Relaxed structures: Sc2Ge2Se2S3

Biaxial strain was applied to Sc2Ge2Se2S3 in the (0001) plane. Positive strain is tensile. The atoms and the rest of the lattice relaxed, so that the only stress is the imposed one.

Sc2Ge2Se2S3 (P3m1), -1% biaxial strain in the (0001) plane, relaxed in rVV10 (VASP):
{"group": "P3m1", "cell": {"a": 3.836, "c": 15.733}, "sites": [["Ge", "1b", "1/3", "2/3", 0.9016], ["Ge", "1c", "2/3", "1/3", 0.1047], ["S", "1a", 0, 0, 0.0032], ["S", "1b", "1/3", "2/3", 0.2093], ["S", "1b", "1/3", "2/3", 0.5987], ["Sc", "1a", 0, 0, 0.3155], ["Sc", "1a", 0, 0, 0.6723], ["Se", "1c", "2/3", "1/3", 0.4047], ["Se", "1c", "2/3", "1/3", 0.7901]]}

Sc2Ge2Se2S3 (P3m1), -0.5% biaxial strain in the (0001) plane, relaxed in rVV10 (VASP):
{"group": "P3m1", "cell": {"a": 3.855, "c": 15.676}, "sites": [["Ge", "1b", "1/3", "2/3", 0.9016], ["Ge", "1c", "2/3", "1/3", 0.1047], ["S", "1a", 0, 0, 0.0033], ["S", "1b", "1/3", "2/3", 0.2093], ["S", "1b", "1/3", "2/3", 0.599], ["Sc", "1a", 0, 0, 0.3156], ["Sc", "1a", 0, 0, 0.6721], ["Se", "1c", "2/3", "1/3", 0.4044], ["Se", "1c", "2/3", "1/3", 0.7901]]}

Sc2Ge2Se2S3 (P3m1), +0.5% biaxial strain in the (0001) plane, relaxed in rVV10 (VASP):
{"group": "P3m1", "cell": {"a": 3.894, "c": 15.566}, "sites": [["Ge", "1b", "1/3", "2/3", 0.9017], ["Ge", "1c", "2/3", "1/3", 0.1045], ["S", "1a", 0, 0, 0.0033], ["S", "1b", "1/3", "2/3", 0.2093], ["S", "1b", "1/3", "2/3", 0.5999], ["Sc", "1a", 0, 0, 0.3156], ["Sc", "1a", 0, 0, 0.6719], ["Se", "1c", "2/3", "1/3", 0.4038], ["Se", "1c", "2/3", "1/3", 0.7902]]}

Sc2Ge2Se2S3 (P3m1), +1% biaxial strain in the (0001) plane, relaxed in rVV10 (VASP):
{"group": "P3m1", "cell": {"a": 3.913, "c": 15.509}, "sites": [["Ge", "1b", "1/3", "2/3", 0.9017], ["Ge", "1c", "2/3", "1/3", 0.1043], ["S", "1a", 0, 0, 0.0033], ["S", "1b", "1/3", "2/3", 0.2093], ["S", "1b", "1/3", "2/3", 0.6004], ["Sc", "1a", 0, 0, 0.3156], ["Sc", "1a", 0, 0, 0.6718], ["Se", "1c", "2/3", "1/3", 0.4034], ["Se", "1c", "2/3", "1/3", 0.7902]]}

Sc2Ge2Se2S3 (P3m1), +1% biaxial strain in the (0001) plane, other dimensions held, relaxed in rVV10 (VASP):
{"group": "P3m1", "cell": {"a": 3.913, "c": 15.621}, "sites": [["Ge", "1b", "1/3", "2/3", 0.902], ["Ge", "1c", "2/3", "1/3", 0.104], ["S", "1a", 0, 0, 0.0032], ["S", "1b", "1/3", "2/3", 0.2086], ["S", "1b", "1/3", "2/3", 0.6018], ["Sc", "1a", 0, 0, 0.3146], ["Sc", "1a", 0, 0, 0.6729], ["Se", "1c", "2/3", "1/3", 0.4019], ["Se", "1c", "2/3", "1/3", 0.7909]]}
